Crystal record: AgCuSn2 (Pnnm)

This crystal was derived from AuCuSn2 (Pnnm; itself made from AuSn by substitution) by replacing Au by Ag.

PBE: plane-wave DFT (Quantum ESPRESSO), gave the structure
SevenNet-0: machine-learned potential, relaxed for itself
RPBE: plane-wave DFT (VASP), relaxed for itself

Computing times, on virtual CPUs of a shared server
Method | k-points | One run
PBE (Quantum ESPRESSO) | 7×5×8 | 2.9 min on 16 CPUs
RPBE (VASP) | 7×5×8 | not given
SCAN (GPAW) | 7×5×8 | not given
SevenNet-0 | n/a | under 1 s on 1 CPU
One run is the wall time to compute the 8-atom cell from scratch, at fixed geometry with those k-points, plus any analysis of its bands, orbitals and charges, which differs between methods.

The density of states is a broadened average over interpolated bands, and can be 20% or more from the value at the Fermi level itself.

{"space_group": "Pnnm (No. 58)", "abc_angstrom": [5.349, 7.368, 4.373], "angles": [90, 90, 90], "sites": [["Cu", "2a", 0, 0, 0], ["Sn", "4g", 0.269, 0.6571, 0], ["Ag", "2d", 0.5, 0, 0]]}

Property | Method and value
Formation energy (eV/atom) | PBE gives 0.029, SevenNet-0 gives 0.007, RPBE gives 0.048
Volume per atom (Å³) | PBE gives 21.55, SevenNet-0 gives 21.68, RPBE gives 22.40
Density of states at E_F (states/eV per atom) | PBE gives 0.35, RPBE gives 0.36
Highest phonon at Γ (cm⁻¹) | SevenNet-0 gives 198

It has no band gap in PBE.

At 0 K, local-orbital WC in the program SIESTA finds no imaginary vibration at the zone centre, though SevenNet-0 finds almost no stiffness against one strain. In PBE it is unstable against its elements.